Relaxed structures: MgRu2Ge2

In MgRu2Ge2, one Ru atom in 10 was replaced by Mn, Ag or Os. All runs used one cell of 25 atoms, in which the atoms and the lattice relaxed.

MgRu2Ge2 (I4/mmm), relaxed in PBEsol:
{"group": "I4/mmm", "cell": {"a": 4.195, "c": 9.534}, "sites": [["Ge", "4e", 0, 0, 0.3727], ["Mg", "2a", 0, 0, 0], ["Ru", "4d", 0, 0.5, 0.25]]}

Mn substituting for Ru in MgRu2Ge2 (I4/mmm), 1 in 10, spin-polarized, relaxed in r2SCAN:
{"group": "I-4", "cell": {"a": 9.349, "c": 9.733}, "sites": [["Ge", "4e", 0, 0, 0.3736], ["Ge", "8g", 0.1023, 0.7011, 0.1301], ["Ge", "8g", 0.1026, 0.7076, 0.8801], ["Mg", "2a", 0, 0, 0], ["Mg", "8g", 0.1022, 0.7091, 0.4941], ["Mn", "2d", 0, 0.5, 0.75], ["Ru", "2c", 0, 0.5, 0.25], ["Ru", "8g", 0.0974, 0.2076, 0.7481], ["Ru", "8g", 0.098, 0.1983, 0.2496]]}

Mn substituting for Ru in MgRu2Ge2 (I4/mmm), 1 in 10, spin-polarized, relaxed in PBEsol:
{"group": "I-4", "cell": {"a": 9.308, "c": 9.661}, "sites": [["Ge", "4e", 0, 0, 0.3737], ["Ge", "8g", 0.1001, 0.7013, 0.8788], ["Ge", "8g", 0.1018, 0.7015, 0.1296], ["Mg", "2a", 0, 0, 0], ["Mg", "8g", 0.1011, 0.7033, 0.4958], ["Mn", "2d", 0, 0.5, 0.75], ["Ru", "2c", 0, 0.5, 0.25], ["Ru", "8g", 0.0975, 0.2061, 0.7485], ["Ru", "8g", 0.1, 0.198, 0.2484]]}

Ag substituting for Ru in MgRu2Ge2 (I4/mmm), 1 in 10, relaxed in r2SCAN:
{"group": "I-4", "cell": {"a": 9.391, "c": 9.723}, "sites": [["Ag", "2d", 0, 0.5, 0.75], ["Ge", "4e", 0, 0, 0.3735], ["Ge", "8g", 0.1021, 0.6999, 0.1293], ["Ge", "8g", 0.105, 0.7136, 0.8791], ["Mg", "2a", 0, 0, 0], ["Mg", "8g", 0.1012, 0.7105, 0.4918], ["Ru", "2c", 0, 0.5, 0.25], ["Ru", "8g", 0.0957, 0.1992, 0.2519], ["Ru", "8g", 0.0989, 0.206, 0.7487]]}

Ag substituting for Ru in MgRu2Ge2 (I4/mmm), 1 in 10, relaxed in PBEsol:
{"group": "I-4", "cell": {"a": 9.362, "c": 9.687}, "sites": [["Ag", "2d", 0, 0.5, 0.75], ["Ge", "4e", 0, 0, 0.3737], ["Ge", "8g", 0.102, 0.7001, 0.1293], ["Ge", "8g", 0.1047, 0.7128, 0.8794], ["Mg", "2a", 0, 0, 0], ["Mg", "8g", 0.1008, 0.709, 0.4928], ["Ru", "2c", 0, 0.5, 0.25], ["Ru", "8g", 0.096, 0.1991, 0.2518], ["Ru", "8g", 0.0987, 0.2059, 0.7486]]}

Os substituting for Ru in MgRu2Ge2 (I4/mmm), 1 in 10, relaxed in r2SCAN:
{"group": "I-4", "cell": {"a": 9.422, "c": 9.553}, "sites": [["Ge", "4e", 0, 0, 0.3722], ["Ge", "8g", 0.1003, 0.7002, 0.1284], ["Ge", "8g", 0.1005, 0.7008, 0.8733], ["Mg", "2a", 0, 0, 0], ["Mg", "8g", 0.0987, 0.6983, 0.5001], ["Os", "2d", 0, 0.5, 0.75], ["Ru", "2c", 0, 0.5, 0.25], ["Ru", "8g", 0.0997, 0.2002, 0.7499], ["Ru", "8g", 0.0997, 0.2, 0.25]]}

Os substituting for Ru in MgRu2Ge2 (I4/mmm), 1 in 10, relaxed in PBEsol:
{"group": "I-4", "cell": {"a": 9.383, "c": 9.542}, "sites": [["Ge", "4e", 0, 0, 0.3728], ["Ge", "8g", 0.1003, 0.7002, 0.1279], ["Ge", "8g", 0.1006, 0.701, 0.874], ["Mg", "2a", 0, 0, 0], ["Mg", "8g", 0.0989, 0.6986, 0.5], ["Os", "2d", 0, 0.5, 0.75], ["Ru", "2c", 0, 0.5, 0.25], ["Ru", "8g", 0.0996, 0.2004, 0.7498], ["Ru", "8g", 0.0996, 0.1999, 0.25]]}
